Relaxed structures: CuGaSe2

One point defect at a time was put into CuGaSe2: Ga-on-Cu antisite; Se vacancy; Se interstitial. The perfect cell has 32 atoms. Its lattice was held, and the atoms relaxed.

A neutral Se vacancy in CuGaSe2 (I-42d), 32-atom cell, relaxed in PBEsol (GPAW):
{"group": "C2", "cell": {"a": 11.18, "b": 11.18, "c": 12.443, "beta": 116.69}, "sites": [["Cu", "4c", 0.0454, 0.6875, 0.3632], ["Cu", "4c", 0.0667, 0.4482, 0.8687], ["Cu", "4c", 0.0706, 0.1908, 0.3815], ["Cu", "4c", 0.0789, 0.9016, 0.8438], ["Ga", "4c", 0.1284, 0.1838, 0.0899], ["Ga", "4c", 0.1869, 0.4452, 0.6275], ["Ga", "4c", 0.1891, 0.686, 0.1218], ["Ga", "4c", 0.1913, 0.9363, 0.6265], ["Se", "2a", 0, 0.5574, 0], ["Se", "2b", 0, 0.3148, 0.5], ["Se", "2b", 0, 0.8095, 0.5], ["Se", "4c", 0.1131, 0.3161, 0.2471], ["Se", "4c", 0.116, 0.0648, 0.7452], ["Se", "4c", 0.1278, 0.8096, 0.2517], ["Se", "4c", 0.1521, 0.5757, 0.7672], ["Se", "4c", 0.2404, 0.3142, 0.9973], ["Se", "4c", 0.2405, 0.5703, 0.4929]]}

A neutral Se interstitial in CuGaSe2 (I-42d), 32-atom cell, relaxed in PBEsol (GPAW):
33
Lattice="-5.5898 -5.5898 0 -5.5898 5.5898 0 0 -5.5898 -11.117" pbc="T T T"
Ga -8.376 -8.314 -11.102
Cu -5.698 -5.629 -11.051
Se -4.273 -7.124 -9.893
Se -7.083 -4.096 -9.885
Se -4.198 -1.184 -9.869
Se -1.257 -4.114 -9.831
Ga -2.755 -5.637 -8.695
Cu -5.806 -2.404 -8.687
Ga -8.382 -5.489 -8.354
Cu -5.624 -8.322 -8.334
Se -4.729 -4.419 -8.062
Se -9.825 -4.091 -6.99
Se -7.076 -1.353 -7.032
Se -6.983 -6.943 -6.948
Se -3.74 -4.42 -5.919
Cu -8.435 -2.732 -5.647
Ga -5.677 0.101 -5.626
Ga -5.714 -5.638 -5.285
Cu -2.664 -2.405 -5.294
Se -7.212 -4.114 -4.15
Se -9.786 -1.535 -4.087
Se -4.271 -1.184 -4.111
Se -6.976 1.494 -4.096
Ga -5.683 -2.725 -2.878
Cu -8.362 -0.039 -2.929
Cu -2.862 0.095 -2.689
Ga -5.534 2.738 -2.612
Se -4.261 -4.261 -1.669
Se -7.03 -1.309 -1.432
Se -1.44 -1.339 -1.432
Se -4.209 1.329 -1.194
Ga -2.935 -2.852 -0.252
Cu -5.607 -5.496 -0.175
